Crystal record: W3S4Te2 (Cm)

The starting structure is that of WS2 (R3m), with 1/3 of the S replaced by Te in one ordered arrangement.

We optimised the atoms and lattice with plane-wave r2SCAN+D3(BJ) in our DFT code, keeping the symmetry. We then ran the hybrid HSE06+D3(BJ) (our DFT code) on the result. For comparison we relaxed it with rVV10 (our DFT code).

Computing times, on virtual CPUs of a shared Intel Xeon server
Method | k-points | One run
r2SCAN+D3(BJ) (our DFT code) | 8×8×8 | 2.4 min on 4 CPUs
r2SCAN+D3(BJ) (GPAW) | 8×8×8 | not given
rVV10 (our DFT code) | 8×8×8 | 2.6 min on 2 CPUs
r2SCAN (our DFT code) | 8×8×8 | 3.3 min on 4 CPUs
HSE06+D3(BJ) (our DFT code) | 5×5×5 | 1.9 min on 4 CPUs
One run is the wall time to compute the 9-atom cell from scratch, at fixed geometry with those k-points, plus any analysis of its bands, orbitals and charges, which differs between methods. Semilocal runs correct the energies, forces and stresses of HSE06+D3(BJ) (our DFT code) for a coarse k-mesh, and a single run's time leaves them out.

Spin-orbit coupling is left out of the properties listed below, though the crystal holds Te and W. The formation energy's elemental references include the S8 molecule. The HSE06+D3(BJ) k-mesh is coarse, which can put its gap about 0.05 eV off.

Property | Method and value
Band gap (eV) | r2SCAN+D3(BJ) gives 0.93, HSE06+D3(BJ) gives 1.28, rVV10 gives 0.76
Formation energy (eV/atom) | r2SCAN+D3(BJ) gives −0.653, rVV10 gives −0.553
Volume per atom (Å³) | r2SCAN+D3(BJ) gives 20.48, rVV10 gives 21.25
Bulk modulus (GPa) | rVV10 gives 52
Harmonic-mean electron mass (m_e) | HSE06+D3(BJ) gives 0.493
Harmonic-mean hole mass (m_e) | r2SCAN+D3(BJ) gives 0.83, HSE06+D3(BJ) gives 0.76, rVV10 gives 0.87

In r2SCAN+D3(BJ) the gap is indirect; the valence edge is mainly W d; the conduction edge is mainly W d.

At 0 K, rVV10 finds no imaginary vibration at the zone centre.

The crystal is monoclinic (Cm). Its primitive cell in fractional coordinates:
a, b, c = 3.288, 6.858, 8.644 Å; α, β, γ = 80.49°, 100.97°, 103.87°
S 0.2183 0.24 0.1966
S 0.8944 0.2562 0.5326
S 0.6833 0.7902 0.5764
S 0.5511 0.2362 0.866
Te 0.9919 0.7254 0.2585
Te 0.3139 0.7214 0.9064
W 0.6786 0.0201 0.3371
W 0.3397 0.0202 0.6592
W 0.0037 0.0088 0.9986